Relaxed structures: Na2YBiTe4

In Na2YBiTe4, every Bi atom was replaced by Sc, Sb or La. Each began in the structure of Na2YBiTe4, and the atoms and the lattice relaxed within its symmetry.

Na2YBiTe4 (P2/m), relaxed in PBEsol (VASP):
{"group": "P2/m", "cell": {"a": 7.661, "b": 4.401, "c": 7.879, "beta": 108.78}, "sites": [["Bi", "1g", 0.5, 0, 0.5], ["Na", "1a", 0, 0, 0], ["Na", "1e", 0.5, 0.5, 0], ["Te", "2m", 0.2407, 0, 0.7333], ["Te", "2n", 0.2498, 0.5, 0.2631], ["Y", "1f", 0, 0.5, 0.5]]}

Na2YBiTe4 (P2/m), relaxed in r2SCAN-L (VASP):
{"group": "P2/m", "cell": {"a": 7.729, "b": 4.438, "c": 7.942, "beta": 108.99}, "sites": [["Bi", "1g", 0.5, 0, 0.5], ["Na", "1a", 0, 0, 0], ["Na", "1e", 0.5, 0.5, 0], ["Te", "2m", 0.2413, 0, 0.7343], ["Te", "2n", 0.2485, 0.5, 0.2621], ["Y", "1f", 0, 0.5, 0.5]]}

Na2YScTe4 (P2/m), relaxed in PBEsol (VASP):
{"group": "P2/m", "cell": {"a": 7.394, "b": 4.27, "c": 7.845, "beta": 108.31}, "sites": [["Na", "1a", 0, 0, 0], ["Na", "1e", 0.5, 0.5, 0], ["Sc", "1g", 0.5, 0, 0.5], ["Te", "2m", 0.2539, 0, 0.7301], ["Te", "2n", 0.269, 0.5, 0.2763], ["Y", "1f", 0, 0.5, 0.5]]}

Na2YScTe4 (P2/m), relaxed in r2SCAN-L (VASP):
{"group": "P2/m", "cell": {"a": 7.485, "b": 4.316, "c": 7.856, "beta": 108.44}, "sites": [["Na", "1a", 0, 0, 0], ["Na", "1e", 0.5, 0.5, 0], ["Sc", "1g", 0.5, 0, 0.5], ["Te", "2m", 0.2536, 0, 0.7312], ["Te", "2n", 0.2682, 0.5, 0.2751], ["Y", "1f", 0, 0.5, 0.5]]}

Na2YSbTe4 (P2/m), relaxed in PBEsol (VASP):
{"group": "P2/m", "cell": {"a": 7.615, "b": 4.363, "c": 7.84, "beta": 108.63}, "sites": [["Na", "1a", 0, 0, 0], ["Na", "1e", 0.5, 0.5, 0], ["Sb", "1g", 0.5, 0, 0.5], ["Te", "2m", 0.2454, 0, 0.7312], ["Te", "2n", 0.2567, 0.5, 0.2685], ["Y", "1f", 0, 0.5, 0.5]]}

Na2YSbTe4 (P2/m), relaxed in r2SCAN-L (VASP):
{"group": "P2/m", "cell": {"a": 7.681, "b": 4.403, "c": 7.912, "beta": 108.82}, "sites": [["Na", "1a", 0, 0, 0], ["Na", "1e", 0.5, 0.5, 0], ["Sb", "1g", 0.5, 0, 0.5], ["Te", "2m", 0.2455, 0, 0.7322], ["Te", "2n", 0.2552, 0.5, 0.2673], ["Y", "1f", 0, 0.5, 0.5]]}

Na2YSbTe4 (P2/m), relaxed in HSE06 (VASP):
{"group": "P2/m", "cell": {"a": 7.665, "b": 4.389, "c": 7.928, "beta": 108.65}, "sites": [["Na", "1a", 0, 0, 0], ["Na", "1e", 0.5, 0.5, 0], ["Sb", "1g", 0.5, 0, 0.5], ["Te", "2m", 0.2461, 0, 0.7295], ["Te", "2n", 0.2585, 0.5, 0.271], ["Y", "1f", 0, 0.5, 0.5]]}

Na2YLaTe4 (P2/m), relaxed in PBEsol (VASP):
{"group": "P2/m", "cell": {"a": 7.745, "b": 4.472, "c": 7.849, "beta": 109.2}, "sites": [["La", "1g", 0.5, 0, 0.5], ["Na", "1a", 0, 0, 0], ["Na", "1e", 0.5, 0.5, 0], ["Te", "2m", 0.2354, 0, 0.7356], ["Te", "2n", 0.2426, 0.5, 0.2592], ["Y", "1f", 0, 0.5, 0.5]]}

Na2YLaTe4 (P2/m), relaxed in r2SCAN-L (VASP):
{"group": "P2/m", "cell": {"a": 7.84, "b": 4.509, "c": 7.914, "beta": 109.17}, "sites": [["La", "1g", 0.5, 0, 0.5], ["Na", "1a", 0, 0, 0], ["Na", "1e", 0.5, 0.5, 0], ["Te", "2m", 0.2356, 0, 0.736], ["Te", "2n", 0.2425, 0.5, 0.2585], ["Y", "1f", 0, 0.5, 0.5]]}
